Li2FeO3 (Cmc21)

This crystal was modelled from Na2FeO3 (Cmc21) by replacing Na by Li.

Structure relaxed by PBEsol in the program VASP. Also run on that structure: r2SCAN+rVV10 (VASP) and LDA (Quantum ESPRESSO). Relaxed separately: the machine-learned potential PET-OMat-S.

Computing times, on virtual CPUs of a shared server
Method | k-points | One run
PBEsol (VASP) | 4×4×5 | not given
LDA (Quantum ESPRESSO) | 4×4×5 | 3.7 min on 2 CPUs
r2SCAN+rVV10 (VASP) | 4×4×5 | not given
PET-OMat-S | n/a | under 1 s on 1 CPU
One run is the wall time to compute the 12-atom cell from scratch, at fixed geometry with those k-points, plus any analysis of its bands, orbitals and charges, which differs between methods.

Bulk Li2FeO3 was computed with one antiparallel order, which can lower its symmetry. At its relaxed geometry under PBEsol, the parallel order ends about 355 meV per magnetic atom higher, and no other order was tried.

Band gap (eV): PBEsol gives 0.25, r2SCAN+rVV10 gives 0.74, LDA gives 0.16
Formation energy (eV/atom): PBEsol gives −1.652
Volume per atom (Å³): PBEsol gives 10.55, PET-OMat-S gives 11.14
Bulk modulus (GPa): PET-OMat-S gives 65

The PBEsol gap is so narrow that the bands may be crossed or inverted.

At 0 K, PET-OMat-S finds no imaginary vibration at the zone centre.

The crystal is orthorhombic (Cmc21). Its primitive cell in fractional coordinates:
a, b, c = 5.298, 5.298, 5.027 Å; α, β, γ = 90°, 90°, 63.8°
O 0.182 0.5149 0.5588
O 0.5149 0.182 0.0588
O 0.4851 0.818 0.5588
O 0.818 0.4851 0.0588
O 0.1267 0.8733 0.0855
O 0.8733 0.1267 0.5855
Li 0.1694 0.4997 0.9478
Li 0.4997 0.1694 0.4478
Li 0.5003 0.8306 0.9478
Li 0.8306 0.5003 0.4478
Fe 0.1787 0.8213 0.4434
Fe 0.8213 0.1787 0.9434

Li has 4 O at 1.94 to 2.01 Å; Fe has 4 O at 1.72 to 1.85 Å.